Relaxed structures: FeNi4

Films of FeNi4 with (100) faces were cut to different thicknesses. Each has the bulk's composition, and bare surfaces. Indices refer to the conventional cell of the ordered crystal (C2/m). On the cubic axes of the simpler crystal in which Fe and Ni aren't told apart, (100) is of the type {211}. The in-plane lattice was held at the bulk's, and all atoms relaxed.

The (100) surface of FeNi4 (C2/m), 3.6 Å film, spin-polarized, relaxed in PBE (VASP):
5
Lattice="6.1335 0 0 0 2.4905 0 0 0 15.8852" pbc="T T F"
Ni 6.11 0 6.662
Ni 4.047 1.245 7.184
Fe 2.033 0 7.943
Ni 0.02 1.245 8.702
Ni 4.09 0 9.223

The (100) surface of FeNi4 (C2/m), 7.2 Å film, spin-polarized, relaxed in PBE (VASP):
10
Lattice="6.1335 0 0 0 2.4905 0 0 0 19.5011" pbc="T T F"
Ni 6.115 0 6.621
Ni 4.091 1.245 7.264
Fe 2.047 0 7.88
Ni 6.129 1.245 8.693
Ni 4.061 0 9.418
Ni 2.039 1.245 10.083
Ni 6.103 0 10.808
Fe 4.052 1.245 11.621
Ni 2.008 0 12.237
Ni 6.118 1.245 12.88

The (100) surface of FeNi4 (C2/m), 10.8 Å film, spin-polarized, relaxed in PBE (VASP):
15
Lattice="6.1335 0 0 0 2.4905 0 0 0 23.1169" pbc="T T F"
Ni 6.11 0 6.634
Ni 4.084 1.245 7.256
Fe 2.041 0 7.878
Ni 6.123 1.245 8.702
Ni 4.057 0 9.403
Ni 2.031 1.245 10.093
Ni 6.125 0 10.844
Fe 4.066 1.245 11.558
Ni 2.008 0 12.273
Ni 6.101 1.245 13.024
Ni 4.075 0 13.714
Ni 2.009 1.245 14.415
Fe 6.091 0 15.239
Ni 4.048 1.245 15.861
Ni 2.022 0 16.483
